Computed properties of Ti4CuC2Sb (P-6m2)

This crystal was built from Ti4AuC2Sb (P-6m2) by replacing Au by Cu.

Structure relaxed by r2SCAN in our DFT code. Also run on that structure: the hybrid HSE06 (our DFT code). Relaxed separately: PBEsol (our DFT code) and the machine-learned potential PET-OMat-S.

Computing times, on virtual CPUs of a shared AMD EPYC server
Method | k-points | One run
r2SCAN (our DFT code) | 15×15×3 | 50 s on 1 CPU
PBEsol (our DFT code) | 15×15×3 | 42 s on 1 CPU
LAK (VASP) | 15×15×3 | not given
HSE06 (our DFT code) | 12×12×3 | 46 s on 6 CPUs
PET-OMat-S | n/a | under 1 s on 1 CPU
One run is the wall time to compute the 8-atom cell from scratch, at fixed geometry with those k-points, plus any analysis of its bands, orbitals and charges, which differs between methods.

The formation energy's elemental references include diamond-cubic C. HSE06 tends to make a metal's bands too wide and its moments too large, so a GGA is often nearer to measurement. The density of states is a broadened average over interpolated bands, and can be 20% or more from the value at the Fermi level itself.

Formation energy (eV/atom): r2SCAN gives −0.631, PBEsol gives −0.600, PET-OMat-S gives −0.572
Volume per atom (Å³): r2SCAN gives 13.87, PBEsol gives 13.55, PET-OMat-S gives 14.07
Density of states at E_F (states/eV per atom): r2SCAN gives 0.67, HSE06 gives 0.53, PBEsol gives 0.70
Highest phonon at Γ (cm⁻¹): PBEsol gives 616, PET-OMat-S gives 595

It has no band gap in r2SCAN, and the states at the Fermi level are mainly Ti d. It has none in HSE06 either. VdW-DF2 in the program VASP disagrees on the density of states at E_F, giving 0.92 states/eV per atom.

At 0 K, PBEsol finds it unstable against strain.

{"space_group": "P-6m2 (No. 187)", "abc_angstrom": [3.128, 3.128, 13.096], "angles": [90, 90, 120], "sites": [["C", "2h", 0.3333, 0.6667, 0.2417], ["Ti", "2i", 0.6667, 0.3333, 0.3282], ["Ti", "2g", 0, 0, 0.1536], ["Sb", "1b", 0, 0, 0.5], ["Cu", "1e", 0.6667, 0.3333, 0]]}